Trigonal Cd6MgHg5S6Te6 from first principles

Cd6MgHg5S6Te6 was modelled from CdHgSTe (P3m1; itself made from CdS by substitution) by replacing 16.7% of the Hg by Mg in an ordered pattern.

r2SCAN: meta-GGA DFT (VASP), gave the structure
HSE06: hybrid DFT (VASP), at the r2SCAN geometry
PBEsol: plane-wave DFT (VASP), relaxed for itself

Computing times, on virtual CPUs of a shared server
Method | k-points | One run
r2SCAN (VASP) | 3×3×2 | not given
r2SCAN (GPAW) | 3×3×2 | 48 min on 8 CPUs
PBEsol (VASP) | 3×3×2 | not given
r2SCAN+D4 (VASP) | 3×3×2 | not given
HSE06 (VASP) | 2×2×1 | not given
One run is the wall time to compute the 24-atom cell from scratch, at fixed geometry with those k-points, plus any analysis of its bands, orbitals and charges, which differs between methods.

Spin-orbit coupling is left out of the properties listed below, though the crystal holds Hg and Te. The formation energy's elemental references include the S8 molecule.

Property | Method and value
Band gap (eV) | r2SCAN gives 0.00, HSE06 gives 0.27, PBEsol gives 0.00
Formation energy (eV/atom) | r2SCAN gives −0.475, PBEsol gives −0.352
Volume per atom (Å³) | r2SCAN gives 30.23, PBEsol gives 29.44

It has no band gap in r2SCAN.

At 0 K, the machine-learned potential PET-OMat-S+D3(BJ) finds no imaginary vibration at the zone centre. Its r2SCAN energy of mixing from CdHgSTe and CdMgSTe in the P3m1 structure is +17 meV/atom.

data_Cd6MgHg5S6Te6
_symmetry_space_group_name_H-M 'P31m'
_symmetry_Int_Tables_number 157
_cell_length_a 7.622
_cell_length_b 7.622
_cell_length_c 14.422
_cell_angle_alpha 90
_cell_angle_beta 90
_cell_angle_gamma 120
loop_
_atom_site_label
_atom_site_fract_x
_atom_site_fract_y
_atom_site_fract_z
S1 0 0.3333 0.5479
S2 0 0 0.3238
S3 0.3333 0.6667 0.3232
Cd1 0 0.3325 0.7239
Cd2 0 0 0.5006
Cd3 0.3333 0.6667 0.5004
Te1 0 0 0.8046
Te2 0.3333 0.6667 0.8027
Te3 0 0.3266 0.0756
Mg1 0 0 0.9968
Hg1 0.3333 0.6667 0.9986
Hg2 0 0.3334 0.2733